Relaxed structures from a DFT study of interstitial H in La2O3 (Ia-3)

They can include metastable forms and reference structures, such as a clean host or a free molecule. Learned potentials proposed many of the starting structures, and made any amorphous part.

A periodic cell (HLa32O48, charge +1), relaxed in r2SCAN:
81
Lattice="0 0 -11.3787 0 11.3787 0 11.3787 0 0" pbc="T T T"
La 8.504 2.499 -11.356
La 2.868 3.177 -11.367
La 8.535 8.207 -11.376
La 2.852 8.836 -11.37
La 11.376 11.356 -11.361
La 0.01 5.721 -11.342
O 4.111 1.453 -10.227
O 7.271 4.219 -10.208
O 1.595 7.151 -10.2
O 9.794 9.917 -10.214
O 10.213 1.572 -9.91
O 1.17 4.103 -9.909
O 6.858 7.263 -9.922
O 4.533 9.778 -9.933
O 7.147 1.145 -9.799
O 4.232 4.524 -9.794
O 9.923 6.857 -9.779
O 1.467 10.203 -9.793
La 5.703 2.845 -8.866
La 0.006 8.52 -8.858
La 3.183 11.36 -8.551
La 2.532 5.69 -8.526
La 8.218 5.677 -8.529
La 8.842 11.368 -8.544
La 0.011 2.833 -8.215
La 5.693 8.52 -8.211
O 1.489 1.151 -7.289
O 9.926 4.509 -7.265
O 4.235 6.844 -7.259
O 7.148 10.206 -7.263
O 4.568 1.572 -7.168
O 10.2 9.764 -7.162
O 6.861 4.094 -7.144
O 1.174 7.274 -7.14
O 7.281 7.14 -6.858
O 4.108 9.906 -6.856
O 9.818 1.428 -6.841
O 1.599 4.218 -6.846
La 2.951 2.558 -5.789
La 11.363 11.271 -5.79
La 8.542 3.145 -5.688
La 0.014 5.685 -5.69
La 5.714 5.692 -5.682
La 2.863 8.203 -5.681
La 8.514 8.832 -5.683
La 5.689 11.348 -5.684
H 0.311 2.524 -4.774
O 4.132 4.226 -4.551
O 7.256 1.444 -4.526
O 9.794 7.119 -4.519
O 1.601 9.975 -4.514
O 0.932 1.859 -4.396
O 10.324 3.99 -4.245
O 4.536 7.268 -4.22
O 6.853 9.78 -4.226
O 4.149 1.178 -4.128
O 7.189 4.507 -4.096
O 1.468 6.864 -4.1
O 9.928 10.204 -4.135
La 5.69 2.837 -3.176
La 0.003 8.529 -3.167
La 3.175 5.686 -2.846
La 8.86 5.694 -2.835
La 2.555 11.339 -2.798
La 8.214 11.373 -2.849
La 5.699 8.52 -2.522
La 11.328 2.9 -2.329
O 7.168 6.84 -1.601
O 4.202 10.228 -1.615
O 9.897 1.149 -1.539
O 6.84 1.57 -1.468
O 4.533 4.103 -1.47
O 1.467 4.559 -1.534
O 10.222 7.282 -1.46
O 1.18 9.788 -1.461
O 1.589 1.458 -1.202
O 4.114 7.145 -1.169
O 7.272 9.91 -1.17
O 9.774 4.247 -1.12
La 5.7 5.685 -0.001
La 5.692 11.37 -0.005

A periodic cell (HLa32O48, charge -1), relaxed in r2SCAN:
81
Lattice="0 0 -11.3787 0 11.3787 0 11.3787 0 0" pbc="T T T"
La 0.002 0.001 -11.376
La 5.688 0.015 -11.363
La 8.514 2.519 -11.355
La 0.017 5.688 -11.364
O 4.086 1.475 -10.208
O 7.261 4.236 -10.212
O 1.594 7.148 -10.23
O 9.799 9.912 -10.22
O 10.207 1.579 -9.916
O 1.171 4.085 -9.902
O 4.215 4.565 -9.897
O 6.863 7.283 -9.928
O 4.531 9.798 -9.924
O 7.148 1.15 -9.784
O 9.93 6.849 -9.792
O 1.462 10.207 -9.799
La 0.025 8.512 -8.86
La 5.612 2.913 -8.796
La 2.584 5.609 -8.462
La 8.213 5.687 -8.531
La 3.179 11.367 -8.529
La 8.859 11.376 -8.532
La 11.369 2.847 -8.199
La 5.698 8.536 -8.208
O 1.475 1.171 -7.292
O 9.913 4.538 -7.271
O 4.217 6.933 -7.297
O 7.166 10.207 -7.265
O 4.565 1.483 -7.164
O 6.933 4.082 -7.164
H 4.173 4.17 -7.205
O 10.227 9.781 -7.15
O 1.168 7.26 -7.142
O 7.261 7.135 -6.867
O 9.798 1.454 -6.848
O 1.484 4.212 -6.813
O 4.109 9.912 -6.841
La 2.915 2.581 -5.768
La 5.591 5.59 -5.787
La 0.015 0.014 -5.689
La 8.537 3.171 -5.681
La 11.367 5.696 -5.687
La 2.848 8.213 -5.69
La 8.532 8.847 -5.692
La 5.692 11.365 -5.682
O 7.283 1.451 -4.515
O 9.778 7.157 -4.515
O 1.587 9.928 -4.529
O 4.082 4.214 -4.447
O 1.148 1.593 -4.23
O 10.209 4.112 -4.213
O 4.513 7.258 -4.242
O 6.864 9.777 -4.219
O 4.235 1.167 -4.118
O 7.136 4.511 -4.117
O 1.451 6.861 -4.095
O 9.919 10.223 -4.104
La 5.687 2.847 -3.165
La 11.377 8.539 -3.171
La 2.517 0.024 -2.864
La 3.171 5.696 -2.842
La 8.849 5.684 -2.847
La 8.207 11.376 -2.837
La 11.375 2.844 -2.521
La 5.685 8.531 -2.53
O 9.913 1.156 -1.578
O 1.455 4.529 -1.582
O 7.158 6.863 -1.601
O 4.228 10.228 -1.596
O 4.539 4.108 -1.466
O 10.225 7.272 -1.46
O 1.157 9.798 -1.465
O 6.849 1.586 -1.449
O 1.579 1.462 -1.17
O 9.782 4.227 -1.151
O 4.113 7.164 -1.171
O 7.272 9.918 -1.154
La 2.848 3.179 -0.01
La 5.697 5.69 -0.012
La 8.54 8.206 -0.002
La 2.845 8.857 -0.002

A periodic cell (HLa32O48, atomic moments summing to 0.4 μB), relaxed in r2SCAN:
81
Lattice="0 0 -11.3787 0 11.3787 0 11.3787 0 0" pbc="T T T"
La 5.693 0.003 -11.367
La 2.867 3.187 -11.373
La 8.537 8.208 -11.376
La 2.852 8.836 -11.374
La 0.003 11.363 -11.355
La 8.488 2.499 -11.334
La 0.023 5.716 -11.328
O 4.094 1.466 -10.228
O 7.268 4.228 -10.209
O 1.61 7.145 -10.207
O 9.8 9.914 -10.218
O 10.206 1.569 -9.907
O 1.169 4.083 -9.897
O 4.222 4.569 -9.889
O 6.865 7.27 -9.931
O 4.535 9.778 -9.94
O 7.144 1.138 -9.785
O 9.932 6.856 -9.78
O 1.467 10.197 -9.794
La 0.026 8.503 -8.859
La 5.641 2.902 -8.823
La 2.576 5.623 -8.47
La 8.223 5.676 -8.528
La 3.196 11.357 -8.545
La 8.841 11.364 -8.537
La 0.004 2.833 -8.201
La 5.699 8.522 -8.216
O 1.498 1.148 -7.302
O 9.919 4.516 -7.262
O 4.224 6.913 -7.282
O 7.161 10.195 -7.258
O 4.615 1.472 -7.184
O 6.934 4.07 -7.155
O 10.217 9.757 -7.16
O 1.171 7.27 -7.131
O 7.274 7.131 -6.87
O 4.107 9.899 -6.85
O 9.82 1.42 -6.835
O 1.497 4.202 -6.797
La 3.011 2.609 -5.851
La 5.641 5.618 -5.757
La 0.001 11.279 -5.789
La 8.543 3.144 -5.679
La 11.373 5.695 -5.687
La 2.863 8.206 -5.685
La 8.515 8.823 -5.686
La 5.688 11.337 -5.679
H 0.346 2.547 -4.809
O 7.263 1.435 -4.516
O 4.109 4.217 -4.468
O 9.779 7.135 -4.503
O 1.602 9.978 -4.516
O 0.936 1.87 -4.408
O 10.298 4.02 -4.22
O 4.52 7.261 -4.232
O 6.87 9.767 -4.216
O 4.171 1.175 -4.13
O 7.173 4.493 -4.103
O 1.455 6.873 -4.091
O 9.935 10.215 -4.131
La 5.687 2.837 -3.166
La 0.002 8.535 -3.16
La 3.171 5.691 -2.843
La 8.847 5.687 -2.841
La 2.561 11.359 -2.817
La 8.217 11.373 -2.844
La 5.696 8.515 -2.533
La 11.318 2.902 -2.334
O 7.173 6.854 -1.612
O 4.208 10.237 -1.624
O 9.9 1.147 -1.536
O 6.843 1.57 -1.455
O 4.536 4.102 -1.472
O 1.455 4.558 -1.536
O 10.226 7.28 -1.454
O 1.176 9.797 -1.46
O 1.584 1.464 -1.215
O 4.119 7.159 -1.175
O 7.274 9.913 -1.164
O 9.769 4.241 -1.113
La 5.703 5.686 -0.016

A periodic cell (HLa64O96, charge +1), relaxed in r2SCAN:
161
Lattice="-11.3787 -11.3787 0 -11.3787 0 -11.3787 0 -11.3787 -11.3787" pbc="T T T"
O -12.971 -12.837 -21.605
O -15.909 -15.486 -21.306
O -18.53 -18.226 -21.184
La -14.557 -17.067 -19.912
La -13.913 -11.381 -19.936
La -17.07 -14.225 -19.595
La -11.37 -8.546 -19.603
O -18.528 -15.912 -18.66
O -15.608 -12.54 -18.659
O -9.888 -10.226 -18.668
O -18.19 -21.182 -18.556
O -12.551 -12.983 -18.554
O -15.916 -18.65 -18.531
O -21.16 -18.548 -18.236
O -15.484 -15.602 -18.233
O -12.932 -9.943 -18.226
La -11.387 -11.483 -17.178
La -8.429 -8.825 -17.172
La -14.231 -19.583 -17.065
La -22.741 -17.075 -17.075
La -17.059 -17.056 -17.067
La -11.385 -17.055 -17.068
La -19.909 -14.556 -17.073
La -14.241 -13.901 -17.07
H -11.053 -8.873 -16.161
O -15.513 -21.299 -15.908
O -18.645 -18.528 -15.934
O -12.965 -15.592 -15.903
O -9.775 -12.778 -15.904
O -15.482 -9.921 -15.915
O -10.437 -9.535 -15.772
O -12.542 -18.643 -15.608
O -18.227 -15.482 -15.605
O -15.9 -12.964 -15.606
O -12.443 -7.377 -15.616
O -15.61 -18.232 -15.473
O -21.291 -15.915 -15.489
O -9.913 -15.88 -15.483
O -12.822 -12.525 -15.519
O -7.233 -10.197 -15.515
La -17.077 -19.91 -14.557
La -11.38 -14.215 -14.551
La -19.583 -17.064 -14.228
La -13.892 -17.066 -14.221
La -14.541 -11.374 -14.233
La -8.835 -11.405 -14.189
La -3.178 -11.379 -14.227
La -13.892 -5.687 -14.224
La -11.381 -19.91 -13.901
La -17.063 -14.223 -13.896
La -5.684 -14.229 -13.899
La -11.431 -8.473 -13.707
O -12.849 -21.595 -12.972
O -9.913 -18.226 -12.973
O -15.6 -15.906 -12.96
O -18.528 -12.541 -12.968
O -7.177 -12.516 -12.997
O -12.852 -10.225 -12.919
O -4.544 -9.796 -12.85
O -9.916 -6.813 -12.915
O -12.529 -15.47 -12.845
O -21.599 -12.968 -12.847
O -10.203 -12.952 -12.844
O -15.906 -9.8 -12.847
O -6.854 -7.272 -12.849
O -12.541 -4.104 -12.842
O -9.79 -9.906 -12.587
O -12.963 -18.527 -12.538
O -18.65 -15.608 -12.546
O -7.264 -15.598 -12.544
O -15.47 -12.841 -12.549
O -4.118 -12.842 -12.542
O -12.981 -7.138 -12.503
La -8.533 -19.586 -11.39
La -17.058 -17.067 -11.384
La -11.375 -17.069 -11.386
La -14.218 -14.553 -11.377
La -19.908 -13.897 -11.391
La -8.532 -13.907 -11.372
La -17.064 -11.388 -11.39
La -11.38 -11.395 -11.354
La -5.69 -11.373 -11.378
La -2.85 -8.859 -11.391
La -8.518 -8.189 -11.364
La -14.228 -3.169 -11.383
La -14.249 -8.883 -11.349
La -11.374 -5.652 -11.345
O -9.787 -15.606 -10.222
O -12.955 -12.843 -10.214
O -18.646 -9.919 -10.233
O -7.279 -9.915 -10.227
O -15.488 -7.155 -10.218
O -4.106 -7.157 -10.218
O -9.789 -4.221 -10.209
O -10.217 -18.655 -9.923
O -15.902 -15.493 -9.916
O -18.221 -12.975 -9.925
O -6.849 -12.965 -9.931
O -12.533 -9.801 -9.907
O -1.172 -9.794 -9.921
O -10.22 -7.272 -9.91
O -12.836 -15.915 -9.796
O -9.913 -12.549 -9.793
O -15.602 -10.227 -9.793
O -4.234 -10.224 -9.804
O -7.151 -6.847 -9.793
O -12.845 -4.516 -9.788
O -9.915 -1.158 -9.802
La -11.38 -14.235 -8.857
La -17.06 -8.529 -8.882
La -5.688 -8.535 -8.861
La -11.373 -2.846 -8.879
La -19.571 -11.394 -8.561
La -8.857 -17.067 -8.549
La -13.892 -11.386 -8.52
La -8.204 -11.378 -8.534
La -8.859 -5.689 -8.523
La -3.162 -5.701 -8.533
La -11.38 -8.532 -8.196
La -5.681 -2.857 -8.208
O -15.604 -12.547 -7.262
O -9.916 -10.22 -7.276
O -1.45 -6.87 -7.272
O -12.848 -6.843 -7.269
O -7.148 -4.533 -7.264
O -10.216 -15.5 -7.155
O -6.849 -9.797 -7.156
O -12.538 -12.972 -7.148
O -4.517 -7.289 -7.149
O -10.211 -4.083 -7.148
O -7.273 -12.846 -6.858
O -4.096 -4.236 -6.853
O -7.27 -1.468 -6.858
O -12.97 -9.917 -6.841
O -9.797 -7.142 -6.841
La -14.217 -13.907 -5.687
La -11.378 -11.38 -5.686
La -5.695 -11.382 -5.692
La -8.534 -8.862 -5.691
La -2.833 -8.227 -5.692
La -5.676 -5.697 -5.69
La -8.517 -3.171 -5.688
La -5.688 -0.026 -5.69
O -9.794 -12.847 -4.535
O -7.264 -7.15 -4.532
O -1.583 -4.26 -4.531
O -10.219 -9.795 -4.23
O -6.838 -4.105 -4.229
O -4.534 -1.591 -4.228
O -12.845 -12.551 -4.103
O -7.152 -10.217 -4.108
O -4.191 -6.86 -4.111
La -11.373 -14.227 -3.177
La -5.685 -8.536 -3.179
La -8.863 -11.379 -2.851
La -8.203 -5.688 -2.85
O -4.214 -4.536 -1.61
O -6.845 -7.27 -1.472
O -9.798 -9.916 -1.166
La -11.382 -11.378 -0.014
La -5.686 -5.692 -0.012

A periodic cell (HLa64O96, charge -1), relaxed in r2SCAN:
161
Lattice="-11.3787 -11.3787 0 -11.3787 0 -11.3787 0 -11.3787 -11.3787" pbc="T T T"
O -12.959 -12.845 -21.601
O -15.903 -15.483 -21.295
O -18.533 -18.226 -21.166
La -14.558 -17.071 -19.913
La -13.9 -11.379 -19.917
La -17.063 -14.231 -19.583
La -11.378 -8.536 -19.582
O -18.529 -15.92 -18.657
O -15.593 -12.559 -18.651
O -9.913 -10.22 -18.654
O -18.226 -21.166 -18.533
O -15.92 -18.656 -18.529
O -12.526 -12.971 -18.53
O -21.166 -18.532 -18.226
O -15.48 -15.611 -18.225
O -12.954 -9.923 -18.229
La -14.23 -19.582 -17.065
La -17.068 -17.068 -17.068
La -11.399 -17.06 -17.068
La -19.912 -14.558 -17.071
La -14.215 -13.897 -17.067
La -17.067 -11.4 -17.06
La -11.378 -11.382 -17.071
La -8.535 -8.863 -17.07
La -11.374 -5.69 -17.065
O -15.483 -21.294 -15.903
O -18.657 -18.529 -15.92
O -12.979 -15.597 -15.891
O -9.796 -12.833 -15.904
O -15.476 -9.928 -15.9
O -12.559 -18.651 -15.594
O -18.224 -15.481 -15.611
O -15.89 -12.98 -15.597
O -10.224 -9.787 -15.608
O -12.531 -7.262 -15.597
O -15.611 -18.225 -15.481
O -21.294 -15.903 -15.483
O -9.927 -15.901 -15.477
O -12.838 -12.53 -15.484
O -7.157 -10.217 -15.487
La -17.071 -19.912 -14.558
La -11.38 -14.219 -14.551
La -19.582 -17.064 -14.231
La -13.897 -17.066 -14.215
La -14.549 -11.38 -14.219
La -8.866 -11.377 -14.225
La -3.172 -11.378 -14.219
La -13.907 -5.691 -14.23
La -11.379 -19.917 -13.9
La -17.066 -14.216 -13.897
La -5.691 -14.229 -13.907
La -11.382 -8.527 -13.892
O -12.845 -21.6 -12.959
O -9.923 -18.229 -12.954
O -15.596 -15.89 -12.979
O -18.53 -12.526 -12.972
O -7.151 -12.535 -12.969
O -12.84 -10.218 -12.962
O -9.918 -6.843 -12.971
O -6.847 -7.269 -12.879
O -12.529 -15.483 -12.838
O -21.601 -12.958 -12.846
O -10.218 -12.961 -12.841
O -15.903 -9.796 -12.834
O -4.536 -9.791 -12.841
O -12.536 -4.104 -12.842
O -18.651 -15.593 -12.559
O -9.802 -9.918 -12.55
O -12.971 -18.53 -12.527
O -7.263 -15.596 -12.532
O -15.484 -12.839 -12.53
O -4.104 -12.841 -12.538
O -12.968 -7.151 -12.536
La -8.537 -19.582 -11.378
La -17.059 -17.067 -11.4
La -11.382 -17.071 -11.377
La -5.691 -17.064 -11.374
La -14.218 -14.55 -11.379
La -19.917 -13.899 -11.38
La -8.527 -13.891 -11.383
La -17.071 -11.377 -11.383
La -11.374 -11.375 -11.375
La -5.686 -11.364 -11.362
La -14.225 -8.866 -11.378
La -2.866 -8.862 -11.357
La -8.531 -8.197 -11.394
La -11.361 -5.686 -11.365
La -14.218 -3.173 -11.38
O -9.787 -15.608 -10.224
O -12.961 -12.841 -10.218
O -18.654 -9.912 -10.22
O -7.295 -9.908 -10.216
O -15.487 -7.157 -10.218
O -4.117 -7.141 -10.216
O -9.786 -4.23 -10.225
O -10.22 -18.654 -9.913
O -15.9 -15.476 -9.928
O -18.23 -12.954 -9.923
O -6.842 -12.971 -9.919
O -12.55 -9.802 -9.919
O -1.161 -9.793 -9.913
O -10.215 -7.295 -9.909
O -7.169 -6.811 -9.916
O -12.833 -15.903 -9.796
O -9.917 -12.549 -9.803
O -15.608 -10.225 -9.788
O -4.231 -10.224 -9.786
O -12.84 -4.537 -9.792
O -9.913 -1.161 -9.794
La -11.376 -14.224 -8.865
La -17.07 -8.535 -8.864
La -11.357 -2.865 -8.863
La -5.765 -8.467 -8.805
La -8.864 -17.07 -8.536
La -19.583 -11.377 -8.537
La -13.892 -11.382 -8.529
La -8.196 -11.394 -8.531
La -8.804 -5.764 -8.469
La -3.162 -5.69 -8.53
La -11.394 -8.531 -8.198
La -5.681 -2.836 -8.21
O -15.597 -12.532 -7.263
O -9.908 -10.215 -7.296
O -12.879 -6.847 -7.27
O -1.433 -6.842 -7.273
O -7.168 -4.428 -7.296
O -10.217 -15.487 -7.157
O -12.535 -12.968 -7.152
O -6.811 -9.915 -7.169
O -4.428 -7.296 -7.168
H -7.204 -7.204 -7.205
O -10.216 -4.117 -7.142
O -4.119 -4.238 -6.863
O -7.268 -12.879 -6.848
O -12.971 -9.918 -6.843
O -9.915 -7.169 -6.813
O -7.273 -1.432 -6.843
La -8.468 -8.804 -5.766
La -5.784 -5.784 -5.784
La -14.23 -13.907 -5.692
La -17.065 -11.374 -5.691
La -11.364 -11.361 -5.686
La -2.836 -8.21 -5.68
La -8.531 -3.162 -5.691
O -9.791 -12.84 -4.537
O -1.583 -4.227 -4.53
O -7.297 -7.168 -4.428
O -10.224 -9.786 -4.231
O -6.863 -4.119 -4.239
O -4.529 -1.583 -4.227
O -12.841 -12.536 -4.104
O -7.142 -10.216 -4.118
O -4.238 -6.864 -4.12
La -11.379 -14.218 -3.174
La -5.69 -8.531 -3.162
La -8.862 -11.357 -2.866
La -8.21 -5.68 -2.837
O -4.227 -4.53 -1.584
O -6.843 -7.273 -1.433
O -9.793 -9.912 -1.161
La -0.001 -0.001 -0.001

A periodic cell (HLa32O48, charge +1), relaxed in HSE06:
81
Lattice="0 0 -11.3787 0 11.3787 0 11.3787 0 0" pbc="T T T"
La 8.507 2.487 -11.355
La 2.864 3.189 -11.364
La 8.53 8.2 -11.376
La 2.845 8.85 -11.372
La 11.372 11.358 -11.358
La 0.011 5.717 -11.343
O 4.11 1.457 -10.229
O 7.273 4.216 -10.214
O 1.592 7.153 -10.205
O 9.797 9.911 -10.217
O 10.215 1.571 -9.907
O 1.166 4.103 -9.905
O 6.854 7.259 -9.923
O 4.532 9.777 -9.933
O 7.154 1.145 -9.799
O 4.23 4.526 -9.795
O 9.919 6.853 -9.785
O 1.464 10.208 -9.791
La 5.705 2.846 -8.882
La 0.005 8.515 -8.871
La 3.192 11.361 -8.553
La 2.522 5.693 -8.529
La 8.206 5.678 -8.528
La 8.855 11.364 -8.543
La 0.006 2.832 -8.206
La 5.694 8.518 -8.21
O 1.49 1.149 -7.281
O 9.924 4.512 -7.262
O 4.236 6.841 -7.26
O 7.149 10.205 -7.265
O 4.564 1.577 -7.172
O 10.212 9.765 -7.166
O 6.857 4.092 -7.149
O 1.168 7.272 -7.142
O 7.283 7.149 -6.853
O 4.111 9.902 -6.86
O 9.818 1.428 -6.839
O 1.599 4.215 -6.846
La 2.953 2.548 -5.782
La 11.36 11.267 -5.789
La 8.54 3.153 -5.69
La 0.013 5.686 -5.687
La 5.72 5.691 -5.686
La 2.863 8.193 -5.689
La 8.523 8.851 -5.683
La 5.69 11.351 -5.693
H 0.319 2.512 -4.762
O 4.134 4.227 -4.551
O 7.249 1.446 -4.525
O 9.795 7.124 -4.517
O 1.6 9.971 -4.519
O 0.931 1.851 -4.395
O 10.317 3.997 -4.243
O 4.54 7.267 -4.223
O 6.849 9.782 -4.225
O 4.151 1.177 -4.128
O 7.189 4.508 -4.097
O 1.471 6.867 -4.101
O 9.93 10.21 -4.131
La 5.69 2.84 -3.178
La 0.001 8.531 -3.17
La 3.187 5.69 -2.841
La 8.867 5.694 -2.833
La 2.554 11.331 -2.793
La 8.207 11.372 -2.846
La 5.702 8.513 -2.51
La 11.326 2.907 -2.329
O 7.17 6.835 -1.596
O 4.209 10.225 -1.609
O 9.901 1.154 -1.545
O 6.841 1.57 -1.467
O 4.53 4.103 -1.469
O 1.468 4.559 -1.537
O 10.222 7.279 -1.457
O 1.171 9.793 -1.459
O 1.581 1.466 -1.21
O 4.114 7.15 -1.16
O 7.267 9.909 -1.167
O 9.782 4.238 -1.125
La 5.699 5.683 -0.002
La 5.695 11.373 0.001

A periodic cell (HLa32O48, charge -1), relaxed in HSE06:
81
Lattice="0 0 -11.3787 0 11.3787 0 11.3787 0 0" pbc="T T T"
La 5.689 0.015 -11.358
La 8.514 2.509 -11.352
La 0.019 5.689 -11.36
O 4.085 1.476 -10.211
O 7.26 4.236 -10.213
O 1.593 7.15 -10.228
O 9.802 9.912 -10.223
O 10.211 1.577 -9.915
O 1.168 4.083 -9.902
O 4.211 4.569 -9.91
O 6.861 7.282 -9.928
O 4.53 9.797 -9.924
O 7.149 1.151 -9.783
O 9.926 6.849 -9.796
O 1.463 10.209 -9.8
La 0.023 8.512 -8.868
La 5.605 2.917 -8.802
La 2.576 5.603 -8.46
La 8.206 5.69 -8.531
La 3.189 11.367 -8.532
La 8.865 11.375 -8.536
La 11.369 2.846 -8.189
La 5.702 8.54 -8.202
O 1.477 1.167 -7.294
O 9.91 4.538 -7.269
O 4.212 6.944 -7.299
O 7.169 10.21 -7.262
O 4.57 1.468 -7.167
O 6.946 4.078 -7.165
H 4.176 4.177 -7.205
O 10.229 9.784 -7.15
O 1.165 7.259 -7.142
O 7.258 7.137 -6.867
O 9.798 1.453 -6.849
O 1.47 4.211 -6.808
O 4.109 9.909 -6.84
La 2.92 2.576 -5.773
La 5.586 5.585 -5.794
La 0.017 0.019 -5.689
La 8.543 3.175 -5.677
La 11.362 5.695 -5.686
La 2.847 8.205 -5.689
La 8.53 8.853 -5.693
La 5.692 11.362 -5.682
O 7.283 1.448 -4.518
O 9.781 7.161 -4.513
O 1.583 9.925 -4.529
O 4.081 4.213 -4.432
O 1.151 1.592 -4.228
O 10.21 4.115 -4.208
O 4.512 7.257 -4.241
O 6.864 9.78 -4.217
O 4.237 1.165 -4.118
O 7.138 4.51 -4.122
O 1.45 6.861 -4.096
O 9.919 10.223 -4.109
La 5.692 2.845 -3.173
La 11.376 8.54 -3.173
La 2.511 0.024 -2.865
La 3.175 5.702 -2.836
La 8.853 5.685 -2.849
La 8.204 11.375 -2.839
La -0.001 2.842 -2.513
La 5.686 8.529 -2.524
O 9.912 1.156 -1.578
O 1.455 4.529 -1.579
O 7.162 6.865 -1.597
O 4.228 10.228 -1.594
O 6.85 1.581 -1.452
O 4.538 4.108 -1.47
O 10.223 7.269 -1.46
O 1.156 9.801 -1.466
O 1.579 1.462 -1.168
O 4.116 7.17 -1.169
O 7.27 9.918 -1.155
O 9.784 4.227 -1.15
La 0.001 0.001 0.001
La 2.847 3.187 -0.01
La 5.696 5.691 -0.017
La 8.541 8.205 -0.002
La 2.843 8.864 -0.002

A periodic cell (HLa32O48, net moment 1 μB), relaxed in HSE06:
81
Lattice="0 0 -11.3787 0 11.3787 0 11.3787 0 0" pbc="T T T"
La 5.694 0.004 -11.365
La 2.866 3.194 -11.374
La 8.537 8.203 -11.376
La 2.852 8.841 -11.371
La -0.001 11.361 -11.358
La 8.488 2.494 -11.331
La 0.025 5.717 -11.329
O 4.096 1.468 -10.227
O 7.262 4.226 -10.208
O 1.602 7.149 -10.212
O 9.805 9.912 -10.219
O 10.208 1.565 -9.906
O 1.17 4.088 -9.894
O 4.219 4.57 -9.895
O 6.866 7.27 -9.93
O 4.535 9.783 -9.938
O 7.15 1.134 -9.791
O 9.932 6.856 -9.783
O 1.466 10.198 -9.799
La 0.028 8.502 -8.865
La 5.638 2.906 -8.826
La 2.572 5.622 -8.467
La 8.217 5.675 -8.528
La 3.2 11.357 -8.545
La 8.849 11.363 -8.541
La 0.003 2.835 -8.194
La 5.698 8.521 -8.209
O 1.499 1.15 -7.296
O 9.919 4.518 -7.259
O 4.22 6.917 -7.279
O 7.166 10.192 -7.258
O 4.612 1.468 -7.187
O 6.937 4.074 -7.158
O 10.22 9.759 -7.159
O 1.17 7.266 -7.131
O 7.269 7.131 -6.871
O 4.111 9.899 -6.85
O 9.821 1.421 -6.839
O 1.494 4.201 -6.798
La 3.018 2.607 -5.855
La 5.636 5.614 -5.762
La 11.373 11.278 -5.79
La 8.542 3.152 -5.68
La 11.375 5.692 -5.685
La 2.862 8.204 -5.686
La 8.512 8.826 -5.686
La 5.691 11.34 -5.685
H 0.365 2.531 -4.8
O 7.261 1.437 -4.515
O 4.113 4.216 -4.464
O 9.781 7.136 -4.502
O 1.6 9.984 -4.513
O 0.939 1.862 -4.4
O 10.289 4.029 -4.216
O 4.518 7.259 -4.233
O 6.869 9.768 -4.217
O 4.172 1.174 -4.133
O 7.173 4.492 -4.106
O 1.457 6.877 -4.092
O 9.932 10.213 -4.133
La 5.688 2.839 -3.171
La 0.001 8.536 -3.165
La 3.179 5.691 -2.843
La 8.851 5.691 -2.841
La 2.563 11.353 -2.81
La 8.208 11.372 -2.843
La 5.697 8.513 -2.528
La 11.314 2.905 -2.334
O 7.174 6.855 -1.608
O 4.208 10.234 -1.619
O 9.896 1.149 -1.535
O 6.843 1.569 -1.454
O 4.537 4.105 -1.472
O 1.455 4.558 -1.534
O 10.227 7.278 -1.454
O 1.176 9.797 -1.46
O 1.578 1.464 -1.224
O 4.122 7.162 -1.175
O 7.268 9.912 -1.163
O 9.774 4.238 -1.118
La 5.701 5.687 -0.013

A periodic cell (HLa32O48, charge +1), relaxed in DD-RSH-CAM:
81
Lattice="0 0 -11.3787 0 11.3787 0 11.3787 0 0" pbc="T T T"
La 8.509 2.488 -11.356
La 2.864 3.189 -11.369
La 8.535 8.195 -11.375
La 2.853 8.845 -11.364
La 11.374 11.358 -11.364
La 0.007 5.718 -11.343
O 4.115 1.456 -10.225
O 7.267 4.215 -10.21
O 1.587 7.151 -10.198
O 9.801 9.915 -10.213
O 10.214 1.567 -9.907
O 1.17 4.106 -9.908
O 6.86 7.258 -9.92
O 4.53 9.784 -9.928
O 7.151 1.151 -9.807
O 4.229 4.522 -9.803
O 9.922 6.861 -9.785
O 1.466 10.204 -9.798
La 5.702 2.849 -8.88
La 0.006 8.52 -8.87
La 2.52 5.688 -8.525
La 8.208 5.676 -8.531
La 3.191 11.362 -8.549
La 8.854 11.369 -8.545
La 0.01 2.834 -8.201
La 5.693 8.52 -8.201
O 1.489 1.153 -7.279
O 9.925 4.507 -7.259
O 4.233 6.847 -7.257
O 7.15 10.205 -7.261
O 4.562 1.573 -7.171
O 10.204 9.774 -7.16
O 6.863 4.097 -7.146
O 1.172 7.269 -7.141
O 7.276 7.142 -6.86
O 4.116 9.905 -6.86
O 9.82 1.427 -6.845
O 1.598 4.216 -6.849
La 2.953 2.543 -5.787
La 11.365 11.268 -5.788
La 8.545 3.159 -5.684
La 0.012 5.683 -5.686
La 5.713 5.691 -5.684
La 2.864 8.191 -5.686
La 8.512 8.844 -5.684
La 5.691 11.351 -5.688
H 0.335 2.499 -4.771
O 7.248 1.448 -4.524
O 4.136 4.223 -4.55
O 9.798 7.124 -4.515
O 1.598 9.974 -4.51
O 0.932 1.852 -4.4
O 10.314 4.005 -4.235
O 4.535 7.265 -4.219
O 6.853 9.785 -4.225
O 4.149 1.181 -4.132
O 7.186 4.508 -4.1
O 1.47 6.87 -4.105
O 9.925 10.203 -4.14
La 5.69 2.838 -3.185
La 0.002 8.531 -3.176
La 3.187 5.686 -2.847
La 8.867 5.698 -2.834
La 2.552 11.332 -2.792
La 8.199 11.374 -2.849
La 5.699 8.52 -2.507
La 11.327 2.901 -2.323
O 7.169 6.844 -1.594
O 4.201 10.221 -1.604
O 9.895 1.154 -1.538
O 6.843 1.568 -1.466
O 4.529 4.109 -1.471
O 1.466 4.557 -1.532
O 10.219 7.277 -1.46
O 1.183 9.788 -1.456
O 1.582 1.462 -1.215
O 4.118 7.147 -1.169
O 7.267 9.908 -1.17
O 9.787 4.237 -1.134
La 5.7 5.686 0
La 5.693 11.369 -0.004
